Relaxed structures: In3AlO6

One point defect at a time was put into In3AlO6: O vacancy (site 1 of 2); Al-on-In antisite (site 2 of 3); O interstitial. The perfect cell has 40 atoms. Its lattice was held, and the atoms relaxed.

A neutral O vacancy (site 1 of 2) in In3AlO6 (R3), 40-atom cell, relaxed in PBE (GPAW):
39
Lattice="0 -4.7494 -6.2172 5.3843 -4.7494 3.1086 -5.3843 -4.7494 3.1086" pbc="T T T"
O -0.796 -6.033 -4.38
Al 0.026 -7.342 -3.093
O 1.529 -6.01 -3.145
In -0.021 -4.34 -3.063
O -1.668 -8.312 -2.938
O 3.705 -8.274 -2.942
O -4.376 -8.301 -1.734
O 1.015 -8.291 -1.736
O -0.695 -6.049 -1.719
In -2.706 -9.851 -1.564
In 2.701 -9.838 -1.574
In -2.685 -6.775 -1.568
In 2.709 -6.764 -1.545
O -0.801 -10.762 -1.319
O 0.952 -3.577 -1.344
O -1.71 -3.529 -0.171
O 1.528 -10.803 -0.074
Al 0.001 -12.096 -0.029
In 0.009 -9.073 -0.012
O -1.993 -8.256 0.037
O 3.376 -8.297 0.007
In 0.002 -2.08 0.011
O -3.401 -6.025 0.302
O 1.924 -6.015 0.27
In -0.135 -5.31 0.265
O -0.684 -10.773 1.336
Al -2.845 -7.472 1.548
O 4.25 -6.02 1.495
In 2.71 -4.305 1.53
Al 2.696 -7.339 1.553
In -2.752 -4.218 1.552
O 0.728 -3.492 1.578
O 1.016 -8.302 1.723
O -3.328 -6.028 2.829
O -1.701 -8.24 2.859
In -0.082 -6.641 2.95
O 1.996 -6.027 2.882
In 0.037 -9.813 3.103
O 0.65 -8.258 4.623

A neutral Al-on-In antisite (site 2 of 3) in In3AlO6 (R3), 40-atom cell, relaxed in PBE (GPAW):
{"group": "R3", "cell": {"a": 10.769, "c": 14.248}, "sites": [["Al", "3a", 0, 0, 0.1498], ["Al", "3a", 0, 0, 0.6456], ["Al", "9b", 0.1659, 0.8291, 0.4816], ["In", "3a", 0, 0, 0.364], ["In", "3a", 0, 0, 0.8574], ["In", "9b", 0.0004, 0.5012, 0.6433], ["In", "9b", 0.0057, 0.5016, 0.3632], ["In", "9b", 0.169, 0.3401, 0.194], ["O", "9b", 0.0008, 0.3113, 0.4204], ["O", "9b", 0.002, 0.8135, 0.417], ["O", "9b", 0.017, 0.8502, 0.0841], ["O", "9b", 0.0245, 0.1687, 0.5843], ["O", "9b", 0.0313, 0.6897, 0.5738], ["O", "9b", 0.1439, 0.0035, 0.2436], ["O", "9b", 0.1584, 0.4671, 0.5758], ["O", "9b", 0.1602, 0.1382, 0.7466]]}

A neutral O interstitial in In3AlO6 (R3), 40-atom cell, relaxed in PBE (GPAW):
41
Lattice="0 -4.7494 -6.2172 5.3843 -4.7494 3.1086 -5.3843 -4.7494 3.1086" pbc="T T T"
O -0.814 -6.041 -4.421
O 1.485 -6.018 -3.163
Al 0.005 -7.34 -3.141
In -0.043 -4.305 -3.083
O -1.665 -8.301 -2.915
O 3.57 -8.266 -2.8
O 0.955 -8.304 -1.766
O -0.709 -6.029 -1.779
O -4.403 -8.212 -1.607
In 2.657 -9.878 -1.535
In -2.714 -9.831 -1.53
In -2.683 -6.762 -1.547
In 2.61 -6.784 -1.529
O 1.038 -3.531 -1.378
O -0.816 -10.806 -1.285
O -1.628 -3.535 -0.232
O 1.468 -10.816 -0.033
In -0.014 -9.033 -0.036
O -2.013 -8.304 -0.005
O 3.333 -8.333 0.012
In 0.072 -5.041 -0.049
In 0.026 -1.954 -0.047
Al -0.108 -12.025 0.187
O -3.476 -6.034 0.281
O 1.905 -6.004 0.271
O -0.801 -10.73 1.344
O -1.119 -6.071 1.406
O 4.214 -6.085 1.417
Al -2.679 -7.381 1.542
Al 2.699 -7.358 1.535
In -2.475 -4.391 1.537
O 0.715 -3.525 1.538
In 2.764 -4.288 1.573
O 1.004 -8.274 1.653
O -1.637 -8.272 2.923
O -3.332 -6.032 2.89
O 2.006 -6.004 2.856
In 0.033 -9.844 3.049
In -0.005 -6.677 3.059
O 1.1 -8.173 4.229
O 0.155 -8.663 5.248
